Relaxed structures: Mo2CrN

In Mo2CrN, every Cr atom was replaced by Al or W. Each began in the structure of Mo2CrN, and the atoms and the lattice relaxed within its symmetry.

Mo2CrN (P63/mmc), spin-polarized, unstable to distortion according to a learned potential, relaxed in r2SCAN+rVV10:
{"group": "P6_3/mmc", "cell": {"a": 2.839, "c": 14.582}, "sites": [["Cr", "2d", "1/3", "2/3", 0.75], ["Mo", "4f", "1/3", "2/3", 0.0945], ["N", "2a", 0, 0, 0]]}

Mo2AlN (P63/mmc), relaxed in r2SCAN:
{"group": "P6_3/mmc", "cell": {"a": 2.833, "c": 14.64}, "sites": [["Al", "2d", "1/3", "2/3", 0.75], ["Mo", "4f", "1/3", "2/3", 0.0962], ["N", "2a", 0, 0, 0]]}

Mo2AlN (P63/mmc), relaxed in r2SCAN+rVV10:
{"group": "P6_3/mmc", "cell": {"a": 2.827, "c": 14.621}, "sites": [["Al", "2d", "1/3", "2/3", 0.75], ["Mo", "4f", "1/3", "2/3", 0.0962], ["N", "2a", 0, 0, 0]]}

Mo2WN (P63/mmc), unstable to distortion according to a learned potential, relaxed in r2SCAN:
{"group": "P6_3/mmc", "cell": {"a": 2.839, "c": 15.099}, "sites": [["Mo", "4f", "1/3", "2/3", 0.0903], ["N", "2a", 0, 0, 0], ["W", "2d", "1/3", "2/3", 0.75]]}

Mo2WN (P63/mmc), unstable to distortion according to a learned potential, relaxed in r2SCAN+rVV10:
{"group": "P6_3/mmc", "cell": {"a": 2.833, "c": 15.063}, "sites": [["Mo", "4f", "1/3", "2/3", 0.0904], ["N", "2a", 0, 0, 0], ["W", "2d", "1/3", "2/3", 0.75]]}

Mo2AlN (P63/mmc), held on the lattice of Mo2CrN, relaxed in r2SCAN:
{"group": "P6_3/mmc", "cell": {"a": 2.847, "c": 14.616}, "sites": [["Al", "2d", "1/3", "2/3", 0.75], ["Mo", "4f", "1/3", "2/3", 0.0959], ["N", "2a", 0, 0, 0]]}

Mo2AlN (P63/mmc), held on the lattice of Mo2CrN, relaxed in r2SCAN+rVV10:
{"group": "P6_3/mmc", "cell": {"a": 2.839, "c": 14.582}, "sites": [["Al", "2d", "1/3", "2/3", 0.75], ["Mo", "4f", "1/3", "2/3", 0.0961], ["N", "2a", 0, 0, 0]]}
